Crystal record: GeBiSbTe4 (Pm)

The starting structure is that of GeSb2Te4 (R3m), with 1/2 of the Sb replaced by Bi in one ordered arrangement.

Method
The geometry is from rev-vdW-DF2 (VASP, 500 eV cutoff) under symmetry constraints. Single-point runs followed with the hybrid HSE06 (VASP).

Computing times, on virtual CPUs of a shared server
Method | k-points | One run
rev-vdW-DF2 (VASP) | 3×6×2 | 3.7 min on 8 CPUs
r2SCAN+rVV10 (VASP) | 3×6×2 | 6.6 min on 2 CPUs
HSE06 (VASP) | 2×3×1 | 5.6 min on 2 CPUs
One run is the wall time to compute the 14-atom cell from scratch, at fixed geometry with those k-points, plus any analysis of its bands, orbitals and charges, which differs between methods.

The HSE06 k-mesh misses a band edge, which was reached by a step of 0.12 eV along the rev-vdW-DF2 bands. Spin-orbit coupling is left out of the properties listed below, though the crystal holds Bi, Sb and Te.

Structure
The crystal is monoclinic (Pm). Its primitive cell in extended XYZ format, in Å:
14
Lattice="7.4858 0 -0.0067 0 4.3147 0 -2.5074 0 13.8413" pbc="T T T"
Ge 2.485 0 9.824
Ge -1.251 2.157 9.796
Sb 2.482 0 4.034
Sb 1.247 2.157 13.612
Te 4.986 0 8.388
Te 0.025 0 5.687
Te 4.925 0 1.82
Te 0.001 0 11.92
Te 1.232 2.157 8.416
Te 3.72 2.157 5.698
Te 1.313 2.157 1.894
Te 3.708 2.157 11.927
Bi 4.966 0 13.791
Bi 6.246 2.157 3.873

Ge has 6 Te at 2.84 to 3.31 Å; Bi has 6 Te at 3.09 to 3.26 Å; Sb has 6 Te at 2.96 to 3.30 Å.

Properties
Method | Band gap (eV) | Formation energy (eV/atom) | Volume per atom (Å³)
rev-vdW-DF2 | 0.26 | −0.141 | 31.93
HSE06 | 0.50 | n/a | n/a

The rev-vdW-DF2 gap is so narrow that the bands may be crossed or inverted.